Relaxed structures: MgNi2O4

In MgNi2O4, every Ni atom was replaced by Mn or Co. Each began in the structure of MgNi2O4, and the atoms and the lattice relaxed within its symmetry.

MgNi2O4 (Fd-3m), spin-polarized, unstable to distortion according to a learned potential, relaxed in r2SCAN (VASP):
{"group": "Fd-3m", "origin": 2, "cell": {"a": 8.205}, "sites": [["Mg", "8b", 0.125, 0.125, 0.625], ["Ni", "16c", 0, 0, 0], ["O", "32e", 0.0131, 0.0131, 0.2369]]}

MgMn2O4 (Fd-3m), spin-polarized, unstable to distortion according to a learned potential, relaxed in r2SCAN (VASP):
{"group": "Fd-3m", "origin": 2, "cell": {"a": 8.45}, "sites": [["Mg", "8b", 0.125, 0.125, 0.625], ["Mn", "16c", 0, 0, 0], ["O", "32e", 0.011, 0.011, 0.239]]}

MgMn2O4 (Fd-3m), spin-polarized, unstable to distortion according to a learned potential, relaxed in PBEsol (GPAW):
{"group": "Fd-3m", "origin": 2, "cell": {"a": 8.428}, "sites": [["Mg", "8b", 0.125, 0.125, 0.625], ["Mn", "16c", 0, 0, 0], ["O", "32e", 0.0115, 0.0115, 0.2385]]}

MgCo2O4 (Fd-3m), relaxed in r2SCAN (VASP):
{"group": "Fd-3m", "origin": 2, "cell": {"a": 8.086}, "sites": [["Co", "16c", 0, 0, 0], ["Mg", "8b", 0.125, 0.125, 0.625], ["O", "32e", 0.0138, 0.0138, 0.2362]]}

MgMn2O4 (Fd-3m), held on the lattice of MgNi2O4, spin-polarized, relaxed in r2SCAN (VASP):
{"group": "Fd-3m", "origin": 2, "cell": {"a": 8.204}, "sites": [["Mg", "8b", 0.125, 0.125, 0.625], ["Mn", "16c", 0, 0, 0], ["O", "32e", 0.0096, 0.0096, 0.2404]]}

MgMn2O4 (Fd-3m), held on the lattice of MgNi2O4, spin-polarized, relaxed in PBEsol (GPAW) (doubtful):
{"group": "Fd-3m", "origin": 2, "cell": {"a": 8.198}, "sites": [["Mg", "8b", 0.125, 0.125, 0.625], ["Mn", "16c", 0, 0, 0], ["O", "32e", 0.0116, 0.0116, 0.2384]]}
